Relaxed structures from a DFT study of interstitial Ru in LiTaO3 (R3c)

They can include metastable forms and reference structures, such as a clean host or a free molecule. Learned potentials proposed many of the starting structures, and made any amorphous part.

A periodic cell (Li38O114RuTa38, charge +6, atomic moments summing to 1.9 μB), relaxed in r2SCAN:
191
Lattice="7.706 10.3812 4.6005 12.8434 -1.483 -4.6005 -5.1374 11.8642 -4.6005" pbc="T T T"
Li 7.722 10.382 -9.128
O 8.354 8.948 -7.516
O 6.156 10.548 -7.518
O 8.641 11.683 -7.506
Li 5.159 8.9 -6.928
Li 10.244 8.874 -6.892
Li 7.668 13.35 -6.85
Ta 10.299 5.906 -6.179
Ta 2.567 10.429 -6.163
Ta 7.748 10.424 -6.2
Ta 10.227 14.785 -6.137
O 12.198 2.996 -5.243
O 9.302 4.597 -5.197
O 6.813 5.719 -5.206
O 11.991 5.722 -5.213
O 9.667 7.439 -5.205
O 4.517 7.462 -5.219
O 1.549 9.086 -5.222
O 6.74 9.055 -5.22
O 11.844 9.065 -5.231
O -0.941 10.223 -5.233
O 4.22 10.189 -5.216
O 9.373 10.155 -5.215
O 1.918 11.945 -5.207
O 7.069 11.905 -5.204
O 12.189 11.92 -5.235
O 4.129 13.507 -5.199
O 9.276 13.496 -5.206
O 6.8 14.592 -5.235
O 11.909 14.64 -5.248
O 9.647 16.355 -5.183
O 11.846 17.973 -5.185
Li 10.188 2.886 -4.587
Li 7.755 7.388 -4.642
Li 12.77 7.455 -4.634
Li 0.003 11.932 -4.644
Li 5.122 11.865 -4.569
Li 7.697 16.294 -4.572
Li 12.868 16.313 -4.57
Li 10.267 11.857 -4.54
Ta 12.708 4.306 -3.978
Ta 5.248 8.921 -3.972
Ta -0.095 8.996 -3.989
Ta 10.274 -0.006 -3.874
Ta 7.737 4.447 -3.868
Ta 10.318 8.876 -3.913
Ta -2.577 13.398 -3.917
Ta 2.555 13.384 -3.867
Ta 12.837 13.353 -3.876
Ta 7.673 13.338 -3.843
Ta 10.276 17.798 -3.78
Ta 15.441 17.766 -3.836
O 3.305 5.945 -2.983
O 13.824 5.903 -2.994
O 0.894 7.493 -3.011
O 11.366 7.534 -2.963
O 13.794 8.634 -2.951
O 3.465 8.793 -2.977
O -1.935 14.962 -2.963
O 8.627 -0.212 -2.923
O 10.916 1.546 -2.948
O 5.79 1.553 -2.882
O 3.583 3.143 -2.916
O 8.734 3.124 -2.913
O 13.867 3.173 -2.944
O 6.084 4.244 -2.901
O 11.215 4.275 -2.894
O 8.358 5.988 -2.91
O 6.117 7.59 -2.895
O -1.651 8.679 -2.922
O 8.649 8.695 -2.93
O 0.634 10.401 -2.903
O 5.765 10.431 -2.915
O 10.939 10.397 -2.904
O 16.073 10.404 -2.89
O -1.588 12.034 -2.937
O 8.712 12.019 -2.922
O 13.859 12.022 -2.947
O 3.562 12.051 -2.907
O 0.905 13.145 -2.918
O 6.042 13.133 -2.883
O 11.192 13.12 -2.921
O 16.316 13.121 -2.912
O 3.21 14.898 -2.904
O 8.33 14.878 -2.921
O 13.48 14.883 -2.923
O 0.965 16.46 -2.873
O 6.145 16.474 -2.929
O 16.429 16.458 -2.881
O 3.482 17.582 -2.942
O 13.775 17.574 -2.919
O 11.258 16.479 -2.846
O 8.641 17.607 -2.85
O 10.924 19.31 -2.846
Li 2.548 10.487 -2.452
Li -0.092 5.854 -2.448
Li 5.228 5.899 -2.427
Li 7.718 1.494 -2.271
Li 7.7 10.417 -2.293
Li 5.129 14.833 -2.271
Li 10.262 14.81 -2.338
Li 15.414 14.819 -2.275
Li 7.691 19.3 -2.336
Li 10.295 5.933 -2.233
Ta 2.526 7.415 -2.158
Li 12.866 10.421 -2.247
Li -0.015 14.841 -2.226
Li 15.427 5.92 -1.663
Ta -0.096 11.901 -1.659
Ta 10.269 2.934 -1.552
Ta 5.146 3.003 -1.58
Ta 7.775 7.467 -1.649
Ta 10.291 11.803 -1.605
Ta 5.105 11.86 -1.584
Ta 7.663 16.294 -1.565
Ta 12.88 16.291 -1.562
Ta 5.069 20.782 -1.607
Ta 18.059 7.4 -1.519
Ta 12.821 7.492 -1.524
Ta 15.387 11.89 -1.547
Ta 2.608 16.32 -1.549
Li 10.27 17.8 -0.738
O 1.924 0.077 -0.623
O 4.135 1.689 -0.607
O 1.64 2.766 -0.629
O 6.781 2.799 -0.596
O 9.665 4.502 -0.636
O 4.474 4.561 -0.606
O 6.712 6.105 -0.626
O 11.868 6.095 -0.648
O 1.712 6.163 -0.593
O 9.364 7.211 -0.632
O 14.486 7.201 -0.594
O 4.078 7.268 -0.577
O 1.924 8.797 -0.596
O 7.064 8.941 -0.631
O 17.325 8.928 -0.649
O 12.18 8.953 -0.601
O 4.101 10.488 -0.604
O 9.246 10.532 -0.618
O 14.371 10.544 -0.636
O 19.545 10.527 -0.631
O 6.749 11.639 -0.608
O 17.042 11.63 -0.627
O 1.628 11.668 -0.648
O 11.913 11.657 -0.605
O 4.466 13.374 -0.597
O 9.607 13.361 -0.625
O 14.764 13.403 -0.597
O 1.552 15.022 -0.622
O 6.68 14.973 -0.604
O 11.848 14.976 -0.62
O 4.226 16.104 -0.596
O 9.334 16.086 -0.62
O 1.948 17.877 -0.636
O 7.034 17.852 -0.636
O 4.138 19.453 -0.603
O 1.667 20.576 -0.595
Li 7.809 4.431 -0.056
Li 2.581 4.37 -0.015
Li 15.399 8.92 0.032
Li 5.226 8.957 -0.015
Li 7.652 13.319 -0.042
Li 12.848 13.361 0.028
Li 2.541 13.469 0.017
Li 5.141 17.784 0.03
Li 10.263 8.91 0.063
Ru 2.59 7.421 0.605
Ta 2.516 10.582 0.62
Ta 10.236 14.719 0.622
Ta 5.323 5.876 0.663
Ta 10.278 5.937 0.726
Ta 7.665 10.354 0.681
Ta 5.117 14.8 0.734
Ta 12.852 10.427 0.764
O 3.415 5.976 1.615
O 3.362 8.842 1.602
O 5.985 10.124 1.639
O 5.732 7.474 1.657
O 10.903 7.479 1.674
O 8.673 9.057 1.69
O 13.854 9.079 1.677
O 11.189 10.181 1.678
O 8.353 11.889 1.667
O 6.145 13.491 1.686
O 8.648 14.629 1.699
O 5.763 16.339 1.696
Li 10.31 11.854 2.31
Li 7.726 7.379 2.355
Li 5.125 11.845 2.368
Ta 7.721 13.246 2.945

A periodic cell (Li16O48RuTa16, charge +6, net moment 2 μB), relaxed in HSE06:
81
Lattice="5.1374 -8.8982 0 -5.1374 -8.8982 0 -5.1374 -2.9661 -9.201" pbc="T T T"
Ta -7.713 -10.388 -8.722
Ta -5.175 -14.949 -8.436
Ta -2.633 -10.307 -8.415
Ta -5.033 -5.913 -8.421
O -4.136 -19.551 -7.483
O -4.489 -13.346 -7.462
O -6.685 -11.616 -7.487
O -4.171 -16.182 -7.385
O -1.604 -15.073 -7.441
O -6.787 -15.032 -7.428
O -1.569 -11.652 -7.44
O -4.205 -10.536 -7.355
O -7.159 -8.922 -7.449
O -1.905 -8.832 -7.437
O -4.118 -7.268 -7.438
O -4.464 -4.435 -7.376
Li -5.118 -17.874 -7.07
Li -7.669 -13.306 -7.077
Li -5.2 -8.871 -7.084
Li -2.535 -13.359 -6.803
Ta -5.099 -12.024 -6.293
Li -7.738 -10.428 -6.343
Ta -2.471 -16.246 -6.25
Ta -0.1 -11.816 -6.225
Ta -2.56 -7.435 -6.199
O -3.169 -14.833 -5.17
O -1.001 -13.137 -5.175
O -3.548 -12.099 -5.172
O -0.57 -10.298 -5.162
O -6.074 -7.735 -5.157
O -3.253 -5.9 -5.164
O -6.187 -13.11 -5.149
O -3.546 -8.754 -5.138
O -0.917 -7.594 -5.137
O -3.4 -2.916 -5.052
O -3.362 -17.918 -5.021
O -6.136 -10.386 -5.016
Li -5.074 -14.784 -4.57
Li -0.085 -14.802 -4.606
Li -2.564 -10.464 -4.597
Ru 2.592 -10.389 -4.051
Ta -2.568 -13.347 -3.885
Ta -0.136 -8.799 -3.854
Ta -2.625 -4.627 -3.904
Ta -4.969 -8.823 -3.842
O -1.547 -14.655 -2.893
O -4.202 -13.576 -2.886
O 0.925 -13.543 -2.877
O -1.946 -11.812 -2.891
O -4.158 -10.235 -2.881
O 0.655 -7.379 -2.882
O -1.566 -5.739 -2.863
O -2.017 -2.836 -2.871
O -1.658 -18.077 -2.826
O 1.091 -10.2 -2.845
O -1.64 -9.105 -2.84
O -4.474 -7.368 -2.839
Li -2.59 -16.27 -2.307
Li -5.076 -11.883 -2.274
Li -0.03 -11.905 -2.3
Li -2.545 -7.401 -2.313
Ta -0.076 -14.826 -1.563
Ta -2.536 -10.455 -1.562
Ta 0.04 -5.867 -1.567
Ta 2.56 -10.35 -1.219
O -1.047 -16.123 -0.565
O -0.656 -13.301 -0.552
O -0.934 -10.637 -0.557
O -3.223 -8.877 -0.633
O -0.994 -7.24 -0.638
O -3.518 -6.118 -0.613
O -0.598 -4.376 -0.57
O -3.568 -11.705 -0.541
O 1.599 -11.74 -0.468
O 1.632 -6.138 -0.53
O 1.846 -8.848 -0.436
O -0.912 -1.633 -0.44
Li -0.092 -8.914 -0.058
Li 0.018 -17.722 0
Li -2.583 -13.35 -0.041
Li -2.512 -4.496 -0.024

A periodic cell (Li16O48RuTa16, charge +5, net moment 3 μB), relaxed in HSE06:
81
Lattice="5.1374 -8.8982 0 -5.1374 -8.8982 0 -5.1374 -2.9661 -9.201" pbc="T T T"
Ta -7.615 -10.339 -8.538
Ta -2.642 -10.307 -8.537
Ta -5.158 -6.019 -8.54
Ta -5.139 -14.819 -8.33
O -4.237 -19.378 -7.582
O -1.637 -11.755 -7.58
O -4.399 -4.423 -7.581
O -1.582 -15.029 -7.473
O -6.731 -11.635 -7.472
O -4.226 -10.583 -7.514
O -1.96 -8.888 -7.479
O -7.057 -8.826 -7.515
O -4.125 -7.251 -7.512
O -4.109 -16.12 -7.428
O -6.779 -15.057 -7.431
O -4.522 -13.276 -7.433
Li -5.162 -17.691 -6.97
Li -7.614 -13.361 -6.972
Li -2.634 -13.404 -6.976
Li -5.136 -8.888 -6.831
Ta 0.004 -11.856 -6.701
Ta -2.516 -16.377 -6.181
Ta -5.104 -11.775 -6.18
Ta -2.656 -7.416 -6.18
O -3.564 -17.621 -5.163
O -3.155 -14.756 -5.219
O -6.18 -13.137 -5.216
O -0.892 -13.07 -5.155
O -3.505 -12.055 -5.154
O -0.612 -10.471 -5.152
O -5.757 -10.302 -5.188
O -3.594 -8.717 -5.184
O -0.937 -7.665 -5.215
O -6.056 -7.632 -5.182
O -3.21 -5.879 -5.167
O -3.637 -3.113 -5.155
Li -5.136 -14.819 -4.851
Li -7.632 -10.329 -4.59
Li -2.642 -10.33 -4.588
Li -5.133 -6.002 -4.593
Ta -2.683 -13.442 -3.913
Ru -0.002 -11.85 -3.947
Ta -0.033 -8.736 -3.909
Ta -2.424 -4.485 -3.912
Ta -5.139 -8.884 -3.841
O 0.833 -13.314 -2.962
O -1.683 -11.841 -2.959
O 0.848 -10.4 -2.955
O -1.651 -18.053 -2.896
O -1.566 -14.599 -2.895
O -4.234 -13.526 -2.887
O -4.077 -10.179 -2.893
O -1.597 -9.122 -2.899
O -4.541 -7.313 -2.902
O 0.672 -7.347 -2.89
O -1.572 -5.783 -2.887
O -1.976 -2.929 -2.906
Li -2.528 -16.348 -2.315
Li -5.115 -11.795 -2.325
Li -2.629 -7.413 -2.32
Li 0.01 -11.844 -1.619
Ta 0.001 -5.922 -1.578
Ta -0.041 -14.823 -1.531
Ta 2.593 -10.405 -1.529
Ta -2.55 -10.335 -1.53
O -3.572 -11.695 -0.662
O 1.924 -8.835 -0.666
O -3.488 -6.128 -0.659
O -1.025 -16.121 -0.616
Li -5.135 -8.886 -0.56
O -3.181 -8.833 -0.611
O -0.974 -7.249 -0.602
O 1.634 -6.099 -0.598
O -0.663 -4.413 -0.604
O -0.929 -1.705 -0.608
O -0.59 -13.29 -0.531
O 1.551 -11.649 -0.526
O -0.95 -10.614 -0.525
Li -2.526 -13.284 -0.003
Li 2.503 -13.328 -0.001
Li 0.028 -8.947 -0.001

A periodic cell (Li16O48RuTa16, charge +4, net moment 2 μB), relaxed in HSE06:
81
Lattice="5.1374 -8.8982 0 -5.1374 -8.8982 0 -5.1374 -2.9661 -9.201" pbc="T T T"
Li -5.113 -11.906 -9.196
Ta -7.634 -10.35 -8.531
Ta -2.626 -10.317 -8.527
Ta -5.158 -6.001 -8.531
Ta -5.139 -14.821 -8.355
O -4.234 -19.405 -7.57
O -1.617 -11.738 -7.567
O -4.423 -4.413 -7.568
O -6.779 -15.054 -7.451
O -1.595 -15.027 -7.482
O -4.52 -13.277 -7.454
O -6.728 -11.646 -7.481
O -4.219 -10.587 -7.515
O -1.95 -8.879 -7.487
O -7.067 -8.831 -7.516
O -4.126 -7.242 -7.511
O -4.114 -16.122 -7.446
Li -7.631 -13.363 -6.955
Li -2.627 -13.388 -6.958
Li -5.153 -17.709 -6.945
Li -5.137 -8.889 -6.843
Ta 0.004 -11.858 -6.613
Ta -2.526 -16.362 -6.18
Ta -5.114 -11.792 -6.179
Ta -2.637 -7.416 -6.178
O -3.569 -17.612 -5.176
O -3.169 -14.76 -5.217
O -6.17 -13.145 -5.213
O -0.934 -13.119 -5.166
O -3.511 -12.065 -5.171
O -0.632 -10.409 -5.162
O -5.759 -10.304 -5.197
O -3.59 -8.718 -5.192
O -0.934 -7.652 -5.21
O -6.057 -7.631 -5.191
O -3.198 -5.879 -5.181
O -3.574 -3.124 -5.165
Li -5.138 -14.819 -4.802
Li -7.642 -10.326 -4.588
Li -2.641 -10.343 -4.583
Li -5.124 -5.995 -4.589
Ru -0.004 -11.85 -4
Ta -2.671 -13.43 -3.901
Ta -0.03 -8.754 -3.894
Ta -2.442 -4.478 -3.897
Ta -5.139 -8.885 -3.848
O 0.851 -13.369 -2.975
O -1.745 -11.825 -2.977
O 0.886 -10.357 -2.965
O -1.65 -18.043 -2.905
O -1.577 -14.613 -2.89
O -4.235 -13.526 -2.883
O -4.087 -10.183 -2.902
O -1.605 -9.103 -2.891
O -4.534 -7.32 -2.911
O 0.673 -7.345 -2.886
O -1.572 -5.783 -2.883
O -1.956 -2.931 -2.899
Li -2.526 -16.34 -2.301
Li -5.121 -11.799 -2.311
Li -2.623 -7.415 -2.306
Li 0.022 -11.841 -1.689
Ta -0.029 -14.815 -1.55
Ta 0.001 -5.923 -1.573
Ta -2.548 -10.352 -1.549
Ta 2.581 -10.398 -1.547
O -3.574 -11.693 -0.656
O 1.93 -8.833 -0.662
O -3.489 -6.132 -0.656
O -1.021 -16.113 -0.621
O -0.593 -13.285 -0.553
O -3.178 -8.841 -0.616
O -0.979 -7.245 -0.597
O 1.633 -6.103 -0.592
O -0.657 -4.41 -0.6
O -0.937 -1.704 -0.613
O 1.551 -11.654 -0.545
O -0.944 -10.612 -0.546
Li -5.135 -8.885 -0.453
Li -2.53 -13.291 -0.002
Li 2.514 -13.329 0.001

A periodic cell (Li16O48RuTa16, charge +3, net moment 1 μB), relaxed in HSE06:
81
Lattice="5.1374 -8.8982 0 -5.1374 -8.8982 0 -5.1374 -2.9661 -9.201" pbc="T T T"
Li -7.673 -16.284 -9.188
Li -2.616 -16.308 -9.196
Li -5.123 -11.907 -9.189
Ta -7.656 -10.37 -8.524
Ta -2.62 -10.334 -8.522
Ta -5.161 -6.01 -8.534
Ta -5.14 -14.833 -8.361
O -4.233 -19.448 -7.579
O -1.61 -11.739 -7.577
O -4.436 -4.428 -7.584
O -4.123 -16.145 -7.46
O -6.785 -15.055 -7.466
O -1.609 -15.051 -7.501
O -4.512 -13.29 -7.464
O -6.717 -11.664 -7.496
O -4.217 -10.597 -7.518
O -1.954 -8.874 -7.504
O -7.073 -8.848 -7.522
O -4.127 -7.25 -7.518
Li -5.15 -17.75 -6.925
Li -7.651 -13.372 -6.918
Li -2.618 -13.391 -6.933
Li -5.135 -8.901 -6.842
Ta -0.005 -11.897 -6.554
Ta -2.538 -16.369 -6.18
Ta -5.125 -11.818 -6.176
Ta -2.618 -7.42 -6.173
O -3.572 -17.629 -5.191
O -3.18 -14.779 -5.225
O -6.171 -13.154 -5.213
O -0.959 -13.176 -5.215
O -3.508 -12.073 -5.185
O -0.646 -10.383 -5.209
O -5.757 -10.316 -5.204
O -3.591 -8.723 -5.201
O -0.94 -7.655 -5.21
O -6.062 -7.644 -5.199
O -3.203 -5.879 -5.202
O -3.545 -3.122 -5.194
Li -5.148 -14.837 -4.672
Li -2.635 -10.354 -4.602
Li -7.646 -10.34 -4.582
Li -5.128 -5.988 -4.612
Ru -0.018 -11.839 -4.008
Ta -2.642 -13.429 -3.918
Ta -0.032 -8.823 -3.896
Ta -2.487 -4.463 -3.896
Ta -5.137 -8.896 -3.849
O 0.853 -13.415 -2.962
O -1.777 -11.834 -2.958
O -1.643 -18.039 -2.907
O -1.579 -14.634 -2.899
O -4.225 -13.553 -2.911
O 0.943 -10.308 -2.937
O -4.094 -10.203 -2.912
O -1.619 -9.121 -2.901
O 0.645 -7.358 -2.915
O -4.522 -7.335 -2.918
O -1.578 -5.774 -2.902
O -1.95 -2.933 -2.904
Li -2.544 -16.341 -2.304
Li -5.128 -11.828 -2.31
Li -2.609 -7.426 -2.304
Li 0.01 -11.86 -1.704
Ta -0.022 -14.825 -1.564
Ta -2.555 -10.378 -1.557
Ta 2.57 -10.398 -1.555
Ta -0.003 -5.943 -1.589
O -3.574 -11.715 -0.661
O 1.927 -8.838 -0.659
O -3.491 -6.144 -0.655
O -1.02 -16.12 -0.626
O -0.596 -13.296 -0.562
O 1.551 -11.666 -0.551
O -0.943 -10.623 -0.556
O -3.18 -8.857 -0.625
O -0.992 -7.252 -0.612
O 1.628 -6.127 -0.609
O -0.651 -4.419 -0.621
O -0.935 -1.716 -0.621
Li -5.138 -8.897 -0.327

A periodic cell (Li16O48RuTa16, charge +2), relaxed in HSE06:
81
Lattice="5.1374 -8.8982 0 -5.1374 -8.8982 0 -5.1374 -2.9661 -9.201" pbc="T T T"
Li -7.689 -16.299 -9.185
Li -2.596 -16.311 -9.19
Li -5.13 -11.889 -9.184
Ta -7.646 -10.368 -8.524
Ta -2.62 -10.335 -8.52
Ta -5.161 -6.004 -8.526
Ta -5.141 -14.831 -8.362
O -4.224 -19.448 -7.584
O -1.599 -11.725 -7.578
O -4.459 -4.42 -7.58
O -4.136 -16.152 -7.462
O -1.621 -15.063 -7.512
O -6.786 -15.036 -7.464
O -4.493 -13.297 -7.468
O -6.698 -11.667 -7.51
O -4.214 -10.595 -7.518
O -7.072 -8.851 -7.521
O -1.962 -8.858 -7.517
O -4.132 -7.248 -7.516
Li -5.156 -17.759 -6.914
Li -7.669 -13.353 -6.904
Li -2.594 -13.381 -6.912
Li -5.138 -8.901 -6.84
Ta 0.001 -11.871 -6.509
Ta -2.555 -16.351 -6.167
Ta -5.12 -11.84 -6.164
Ta -2.606 -7.413 -6.165
O -3.575 -17.644 -5.202
O -3.178 -14.787 -5.216
O -6.152 -13.158 -5.212
O -0.954 -13.21 -5.24
O -3.489 -12.069 -5.196
O -0.696 -10.36 -5.244
O -5.75 -10.326 -5.203
O -3.591 -8.715 -5.2
O -6.072 -7.649 -5.197
O -0.945 -7.645 -5.212
O -3.217 -5.875 -5.205
O -3.489 -3.112 -5.245
Li -5.14 -14.832 -4.633
Li -7.644 -10.342 -4.592
Li -2.635 -10.35 -4.6
Li -5.131 -6.001 -4.604
Ru 0.002 -11.856 -4.014
Ta -2.566 -13.39 -3.915
Ta -0.043 -8.89 -3.916
Ta -2.544 -4.421 -3.911
Ta -5.14 -8.898 -3.848
O -1.648 -18.029 -2.907
O -1.562 -14.646 -2.903
O -4.186 -13.566 -2.926
O 0.862 -13.464 -2.93
O -1.818 -11.809 -2.931
O 0.961 -10.309 -2.927
O -4.111 -10.207 -2.907
O -1.631 -9.122 -2.905
O 0.616 -7.386 -2.933
O -4.515 -7.35 -2.912
O -1.577 -5.736 -2.924
O -1.946 -2.92 -2.91
Li -5.127 -11.852 -2.31
Li -2.59 -7.409 -2.311
Li 2.57 -7.435 -2.307
Li -0.013 -11.868 -1.712
Ta -0.012 -14.829 -1.558
Ta -2.561 -10.38 -1.559
Ta 2.565 -10.396 -1.555
Ta -0.003 -5.94 -1.636
O 1.92 -8.848 -0.65
O -1.018 -16.129 -0.622
O -0.608 -13.303 -0.556
O -3.572 -11.71 -0.648
O 1.549 -11.675 -0.556
O -0.943 -10.618 -0.554
O -3.184 -8.854 -0.622
O -1.002 -7.24 -0.633
O -3.489 -6.136 -0.645
O 1.625 -6.145 -0.63
O -0.631 -4.414 -0.636
O -0.941 -1.713 -0.616
Li -5.138 -8.899 -0.251

A periodic cell (Li16O48RuTa16, charge +1, net moment 1 μB), relaxed in HSE06:
81
Lattice="5.1374 -8.8982 0 -5.1374 -8.8982 0 -5.1374 -2.9661 -9.201" pbc="T T T"
Li -7.65 -16.289 -9.199
Ru -5.158 -8.842 -8.607
Ta -5.213 -5.992 -8.589
Ta -5.154 -14.847 -8.455
Ta -7.687 -10.423 -8.526
Ta -2.593 -10.344 -8.514
O -1.662 -15.076 -7.55
O -4.563 -4.443 -7.559
O -4.179 -19.506 -7.542
O -4.137 -16.16 -7.512
O -6.803 -15.064 -7.52
O -4.525 -13.329 -7.49
O -6.695 -11.687 -7.506
O -1.574 -11.666 -7.544
O -6.993 -8.837 -7.534
O -1.96 -8.849 -7.52
O -4.177 -7.312 -7.521
O -4.187 -10.65 -7.447
Li -2.579 -13.346 -6.939
Li -0.008 -8.92 -6.906
Li -2.612 -4.475 -6.934
Ta -0.015 -11.898 -6.285
Li -5.141 -8.946 -6.322
Ta -2.573 -16.318 -6.173
Ta -2.589 -7.427 -6.165
Ta -5.147 -11.891 -6.149
O -0.621 -10.353 -5.254
O -3.24 -5.89 -5.253
O -3.518 -3.202 -5.266
O -3.575 -17.642 -5.244
O -3.186 -14.793 -5.232
O -6.16 -13.201 -5.208
O -1.011 -13.184 -5.246
O -3.499 -12.086 -5.21
O -5.76 -10.356 -5.155
O -3.596 -8.72 -5.167
O -6.082 -7.661 -5.178
O -0.954 -7.647 -5.233
Li -5.135 -14.858 -4.8
Li -2.575 -10.385 -4.629
Li 2.554 -10.395 -4.597
Li -5.144 -5.957 -4.601
Ta -2.507 -13.342 -3.925
Ta -0.032 -8.959 -3.927
Ta -2.635 -4.404 -3.933
Ta -5.16 -8.906 -3.773
O -4.213 -13.526 -2.991
O 0.618 -7.37 -2.985
O -1.635 -5.793 -2.976
O -2.004 -2.888 -2.967
O -1.668 -17.978 -2.876
O -1.563 -14.655 -2.917
O 0.908 -13.563 -2.926
O -1.928 -11.829 -2.918
O -4.161 -10.227 -2.863
O 0.982 -10.204 -2.917
O -1.647 -9.144 -2.93
O -4.494 -7.375 -2.882
Li -0.064 -2.951 -2.353
Li -2.589 -7.453 -2.336
Li 2.54 -7.399 -2.281
Li 0 -11.869 -2.248
Ta -0.04 -5.879 -1.87
Ta 0.005 -14.829 -1.567
Ta -2.567 -10.421 -1.578
Ta 2.53 -10.367 -1.568
O -0.791 -4.238 -0.869
O 1.656 -6.082 -0.666
O -1.014 -16.13 -0.611
O -0.622 -13.303 -0.614
O -3.576 -11.725 -0.613
O 1.532 -11.669 -0.608
O -0.95 -10.616 -0.598
O -3.183 -8.864 -0.622
O 1.892 -8.829 -0.624
O -0.963 -7.281 -0.644
O -3.493 -6.143 -0.607
O -0.966 -1.649 -0.613
Li 2.501 -13.308 -0.033
Li -0.009 -8.961 -0.002
Li 5.127 -8.903 -0.015

A periodic cell (Li16O48RuTa16), relaxed in HSE06:
81
Lattice="5.1374 -8.8982 0 -5.1374 -8.8982 0 -5.1374 -2.9661 -9.201" pbc="T T T"
Li -7.704 -7.45 -9.154
Ta -2.796 -10.402 -8.666
Ta -5.103 -14.835 -8.499
Ta -7.755 -10.394 -8.477
Ta -5.127 -5.95 -8.466
O -4.681 -10.581 -8.051
O -1.624 -11.822 -7.584
O -4.286 -19.477 -7.541
O -4.123 -16.127 -7.5
O -6.743 -15.095 -7.528
O -1.622 -15.075 -7.517
O -4.462 -13.313 -7.528
O -6.812 -11.704 -7.511
O -7.134 -8.853 -7.526
O -1.876 -8.919 -7.534
O -4.122 -7.286 -7.51
O -4.507 -4.433 -7.503
Li -5.096 -17.765 -6.998
Li -5.229 -8.885 -7.033
Li -2.568 -13.458 -6.895
Li -7.685 -13.335 -6.893
Ta -5.027 -11.714 -6.404
Ru -2.509 -10.486 -6.29
Ta -2.553 -16.314 -6.153
Ta -0.09 -11.868 -6.231
Ta -2.516 -7.441 -6.218
O -6.124 -13.064 -5.287
O -5.704 -10.274 -5.325
O -3.161 -5.932 -5.264
O -3.535 -3.198 -5.258
O -3.522 -17.599 -5.163
O -3.2 -14.764 -5.242
O -1.011 -13.188 -5.216
O -3.422 -12.03 -5.25
O -3.462 -8.869 -5.221
O -6.028 -7.617 -5.229
O -0.91 -7.648 -5.206
O -0.484 -10.347 -5.07
Li -5.156 -14.725 -4.684
Li -7.683 -10.398 -4.683
Li -5.095 -5.906 -4.575
Li -2.538 -10.336 -4.016
Ta -2.528 -4.398 -4.033
Ta -2.574 -13.34 -3.878
Ta -5.131 -8.915 -3.902
Ta 0.03 -8.884 -3.839
O -1.569 -14.647 -2.954
O 0.971 -13.602 -2.975
O -4.226 -13.525 -2.965
O -4.49 -7.387 -2.956
O -1.526 -5.734 -3.028
O -1.92 -2.914 -2.957
O -1.598 -18.05 -2.947
O -1.955 -11.813 -2.88
O -4.112 -10.204 -2.887
O 1.021 -10.209 -2.873
O 0.679 -7.361 -2.873
O -1.606 -9.117 -2.839
Li -2.515 -16.316 -2.354
Li 0.014 -11.906 -2.39
Li -5.128 -11.854 -2.312
Li -2.553 -7.369 -2.325
Ta -0.086 -5.902 -1.657
Ta -0.002 -14.82 -1.619
Ta 2.598 -10.459 -1.619
Ta -2.585 -10.381 -1.476
O -1.181 -7.186 -0.769
O -1.093 -16.109 -0.696
O -0.615 -13.273 -0.657
O 1.919 -8.899 -0.696
O 1.582 -6.058 -0.65
O -3.552 -11.73 -0.579
O 1.593 -11.725 -0.613
O -0.939 -10.566 -0.562
O -3.281 -8.875 -0.582
O -3.569 -6.14 -0.596
O -0.651 -4.388 -0.636
O -0.915 -1.715 -0.618
Li -0.077 -8.823 -0.264
Li -2.536 -13.357 -0.028
Li 5.041 -8.845 -0.008

A periodic cell (Li16O48RuTa16, charge +1, net moment 1 μB), relaxed in HSE06:
81
Lattice="5.1374 -8.8982 0 -5.1374 -8.8982 0 -5.1374 -2.9661 -9.201" pbc="T T T"
Li -2.567 -7.428 -9.195
Ta -7.626 -10.364 -8.515
Ta -2.626 -10.334 -8.523
Ta -5.154 -5.986 -8.512
Ta -5.146 -14.833 -8.367
O -4.195 -19.453 -7.575
O -1.617 -11.719 -7.57
O -1.991 -8.815 -7.558
O -4.507 -4.392 -7.582
O -4.147 -16.156 -7.454
O -1.635 -15.071 -7.521
O -6.792 -15.009 -7.466
O -4.48 -13.304 -7.47
O -6.685 -11.684 -7.506
O -4.214 -10.591 -7.513
O -7.05 -8.854 -7.507
O -4.144 -7.232 -7.502
Li -2.57 -13.376 -6.921
Li -0.051 -8.879 -6.944
Li -2.586 -4.427 -6.897
Li -5.123 -8.894 -6.845
Ta -0.026 -11.801 -6.451
Ta -2.557 -16.349 -6.162
Ta -5.12 -11.86 -6.156
Ta -2.592 -7.399 -6.156
O -0.776 -10.164 -5.462
O -3.478 -3.118 -5.255
O -3.561 -17.656 -5.201
O -3.175 -14.798 -5.207
O -6.134 -13.159 -5.199
O -0.953 -13.223 -5.245
O -3.473 -12.073 -5.2
O -5.743 -10.335 -5.2
O -3.593 -8.699 -5.197
O -6.075 -7.645 -5.186
O -0.954 -7.576 -5.201
O -3.233 -5.861 -5.211
Li -7.639 -10.356 -4.61
Li -2.625 -10.336 -4.646
Li -5.13 -5.996 -4.607
Li 0.009 -5.932 -4.584
Ru -0.021 -11.822 -3.998
Ta -0.063 -8.947 -3.973
Ta -2.529 -13.383 -3.919
Ta -2.575 -4.415 -3.904
Ta -5.143 -8.91 -3.846
O -1.653 -18.026 -2.909
O -1.543 -14.646 -2.895
O -4.165 -13.577 -2.935
O -1.849 -11.804 -2.92
O 0.956 -10.283 -2.911
O -4.127 -10.219 -2.896
O -1.647 -9.136 -2.936
O -4.513 -7.393 -2.88
O 0.589 -7.407 -2.947
O -1.554 -5.734 -2.936
O -1.951 -2.915 -2.912
O 0.972 -13.609 -2.834
Li -2.561 -7.408 -2.322
Li 2.533 -7.434 -2.317
Li 0.006 -2.986 -2.293
Li 0.021 -11.896 -1.717
Ta 0.004 -5.954 -1.664
Ta -2.558 -10.385 -1.565
Ta 2.558 -10.392 -1.566
Ta 0.004 -14.849 -1.543
O 1.64 -6.161 -0.659
O -1.005 -16.161 -0.596
O -3.565 -11.705 -0.633
O 1.556 -11.675 -0.553
O -0.937 -10.621 -0.562
O -3.171 -8.857 -0.618
O 1.914 -8.85 -0.647
O -0.993 -7.249 -0.636
O -3.483 -6.151 -0.601
O -0.609 -4.414 -0.645
O -0.945 -1.713 -0.625
O -0.603 -13.317 -0.545
Li -5.129 -8.925 -0.178
Li 0 -8.917 -0.004
Li -2.559 -4.442 -0.006
